Relaxed structures: Cd2ZnS3

In Cd2ZnS3, every S atom was replaced by Se or Te. Each began in the structure of Cd2ZnS3, and the atoms and the lattice relaxed within its symmetry.

Cd2ZnS3 (Cmc21), relaxed in r2SCAN:
{"group": "Cmc2_1", "cell": {"a": 4.016, "b": 21.165, "c": 6.581}, "sites": [["Cd", "4a", 0, 0.282, 0.998], ["Cd", "4a", 0, 0.395, 0.498], ["S", "4a", 0, 0.0481, 0.1462], ["S", "4a", 0, 0.2806, 0.6131], ["S", "4a", 0, 0.3969, 0.1104], ["Zn", "4a", 0, 0.0529, 0.5034]]}

Cd2ZnS3 (Cmc21), relaxed in PBEsol:
{"group": "Cmc2_1", "cell": {"a": 3.984, "b": 20.964, "c": 6.533}, "sites": [["Cd", "4a", 0, 0.2819, 0.9981], ["Cd", "4a", 0, 0.3947, 0.4975], ["S", "4a", 0, 0.0484, 0.1455], ["S", "4a", 0, 0.2805, 0.6139], ["S", "4a", 0, 0.3968, 0.1108], ["Zn", "4a", 0, 0.053, 0.5031]]}

Cd2ZnSe3 (Cmc21), relaxed in r2SCAN:
{"group": "Cmc2_1", "cell": {"a": 4.203, "b": 22.087, "c": 6.9}, "sites": [["Cd", "4a", 0, 0.2815, 0.5022], ["Cd", "4a", 0, 0.3945, 0.003], ["Se", "4a", 0, 0.0489, 0.3554], ["Se", "4a", 0, 0.2803, 0.8851], ["Se", "4a", 0, 0.3963, 0.3884], ["Zn", "4a", 0, 0.053, 0.9968]]}

Cd2ZnSe3 (Cmc21), relaxed in PBEsol:
{"group": "Cmc2_1", "cell": {"a": 4.173, "b": 21.895, "c": 6.851}, "sites": [["Cd", "4a", 0, 0.2814, 0.9981], ["Cd", "4a", 0, 0.3943, 0.4967], ["Se", "4a", 0, 0.0492, 0.1439], ["Se", "4a", 0, 0.2802, 0.6155], ["Se", "4a", 0, 0.3962, 0.1118], ["Zn", "4a", 0, 0.0531, 0.503]]}

Cd2ZnTe3 (Cmc21), relaxed in r2SCAN:
{"group": "Cmc2_1", "cell": {"a": 4.512, "b": 23.595, "c": 7.426}, "sites": [["Cd", "4a", 0, 0.281, 0.9973], ["Cd", "4a", 0, 0.3936, 0.4963], ["Te", "4a", 0, 0.0501, 0.1421], ["Te", "4a", 0, 0.2797, 0.6172], ["Te", "4a", 0, 0.3955, 0.1137], ["Zn", "4a", 0, 0.0532, 0.5025]]}

Cd2ZnTe3 (Cmc21), relaxed in PBEsol:
{"group": "Cmc2_1", "cell": {"a": 4.473, "b": 23.342, "c": 7.354}, "sites": [["Cd", "4a", 0, 0.281, 0.9976], ["Cd", "4a", 0, 0.3934, 0.4961], ["Te", "4a", 0, 0.0503, 0.1416], ["Te", "4a", 0, 0.2795, 0.6176], ["Te", "4a", 0, 0.3955, 0.1138], ["Zn", "4a", 0, 0.0534, 0.5022]]}

Cd2ZnSe3 (Cmc21), held on the lattice of Cd2ZnS3, relaxed in r2SCAN:
{"group": "Cmc2_1", "cell": {"a": 4.016, "b": 21.166, "c": 6.582}, "sites": [["Cd", "4a", 0, 0.2784, 0.9978], ["Cd", "4a", 0, 0.3991, 0.494], ["Se", "4a", 0, 0.0457, 0.1495], ["Se", "4a", 0, 0.2847, 0.6121], ["Se", "4a", 0, 0.3933, 0.1094], ["Zn", "4a", 0, 0.0564, 0.5062]]}

Cd2ZnSe3 (Cmc21), held on the lattice of Cd2ZnS3, relaxed in PBEsol:
{"group": "Cmc2_1", "cell": {"a": 3.984, "b": 20.964, "c": 6.533}, "sites": [["Cd", "4a", 0, 0.2718, 0.9957], ["Cd", "4a", 0, 0.4054, 0.4904], ["Se", "4a", 0, 0.0412, 0.1527], ["Se", "4a", 0, 0.2905, 0.6142], ["Se", "4a", 0, 0.3875, 0.1095], ["Zn", "4a", 0, 0.0617, 0.5066]]}
